Relaxed structures: Ag3PS4

A uniaxial stress strained Ag3PS4 along [010]. Positive strain is tensile. The atoms and the rest of the lattice relaxed, so that the only stress is the imposed one.

Ag3PS4 (Pmn21), -1.2% uniaxial strain along [010], relaxed in r2SCAN (VASP):
{"group": "Pmn2_1", "cell": {"a": 7.645, "b": 6.852, "c": 6.531}, "sites": [["Ag", "2a", 0, 0.8538, 0.999], ["Ag", "4b", 0.2262, 0.7006, 0.5511], ["P", "2a", 0, 0.1936, 0.5255], ["S", "2a", 0, 0.1927, 0.838], ["S", "2a", 0, 0.9205, 0.3954], ["S", "4b", 0.2199, 0.3417, 0.4272]]}

Ag3PS4 (Pmn21), -1.2% uniaxial strain along [010], relaxed in PBEsol (VASP):
{"group": "Pmn2_1", "cell": {"a": 7.581, "b": 6.697, "c": 6.492}, "sites": [["Ag", "2a", 0, 0.8605, 0.0136], ["Ag", "4b", 0.2359, 0.6914, 0.5471], ["P", "2a", 0, 0.1867, 0.5234], ["S", "2a", 0, 0.1928, 0.8397], ["S", "2a", 0, 0.9027, 0.3995], ["S", "4b", 0.2245, 0.335, 0.4219]]}

Ag3PS4 (Pmn21), -2.4% uniaxial strain along [010], relaxed in r2SCAN (VASP):
{"group": "Pmn2_1", "cell": {"a": 7.683, "b": 6.768, "c": 6.584}, "sites": [["Ag", "2a", 0, 0.858, 0.01], ["Ag", "4b", 0.234, 0.6981, 0.5503], ["P", "2a", 0, 0.1904, 0.5231], ["S", "2a", 0, 0.1934, 0.8331], ["S", "2a", 0, 0.9116, 0.3996], ["S", "4b", 0.2199, 0.337, 0.424]]}

Ag3PS4 (Pmn21), -2.4% uniaxial strain along [010], relaxed in PBEsol (VASP):
{"group": "Pmn2_1", "cell": {"a": 7.624, "b": 6.615, "c": 6.524}, "sites": [["Ag", "2a", 0, 0.8619, 0.0182], ["Ag", "4b", 0.2405, 0.692, 0.5478], ["P", "2a", 0, 0.1851, 0.522], ["S", "2a", 0, 0.194, 0.8367], ["S", "2a", 0, 0.8968, 0.4013], ["S", "4b", 0.2241, 0.3327, 0.4203]]}

Ag3PS4 (Pmn21), -3.6% uniaxial strain along [010], relaxed in r2SCAN (VASP):
{"group": "Pmn2_1", "cell": {"a": 7.723, "b": 6.685, "c": 6.624}, "sites": [["Ag", "2a", 0, 0.8606, 0.0167], ["Ag", "4b", 0.24, 0.6974, 0.5505], ["P", "2a", 0, 0.1879, 0.5214], ["S", "2a", 0, 0.1943, 0.8295], ["S", "2a", 0, 0.9043, 0.4023], ["S", "4b", 0.2195, 0.3338, 0.4218]]}

Ag3PS4 (Pmn21), -3.6% uniaxial strain along [010], relaxed in PBEsol (VASP):
{"group": "Pmn2_1", "cell": {"a": 7.667, "b": 6.534, "c": 6.552}, "sites": [["Ag", "2a", 0, 0.8633, 0.0217], ["Ag", "4b", 0.244, 0.6932, 0.5487], ["P", "2a", 0, 0.1837, 0.5209], ["S", "2a", 0, 0.1957, 0.834], ["S", "2a", 0, 0.8912, 0.4024], ["S", "4b", 0.2237, 0.3307, 0.419]]}

Ag3PS4 (Pmn21), -3.6% uniaxial strain along [010], other dimensions held, relaxed in r2SCAN (VASP):
{"group": "Pmn2_1", "cell": {"a": 7.615, "b": 6.685, "c": 6.455}, "sites": [["Ag", "2a", 0, 0.8441, 0.9846], ["Ag", "4b", 0.222, 0.7148, 0.5588], ["P", "2a", 0, 0.1988, 0.5263], ["S", "2a", 0, 0.1962, 0.8412], ["S", "2a", 0, 0.9246, 0.3856], ["S", "4b", 0.2194, 0.3512, 0.4295]]}

Ag3PS4 (Pmn21), -3.6% uniaxial strain along [010], other dimensions held, relaxed in PBEsol (VASP):
{"group": "Pmn2_1", "cell": {"a": 7.539, "b": 6.534, "c": 6.452}, "sites": [["Ag", "2a", 0, 0.8596, 0.008], ["Ag", "4b", 0.2351, 0.7007, 0.5529], ["P", "2a", 0, 0.1892, 0.5225], ["S", "2a", 0, 0.1991, 0.839], ["S", "2a", 0, 0.9021, 0.3934], ["S", "4b", 0.2252, 0.3398, 0.4229]]}
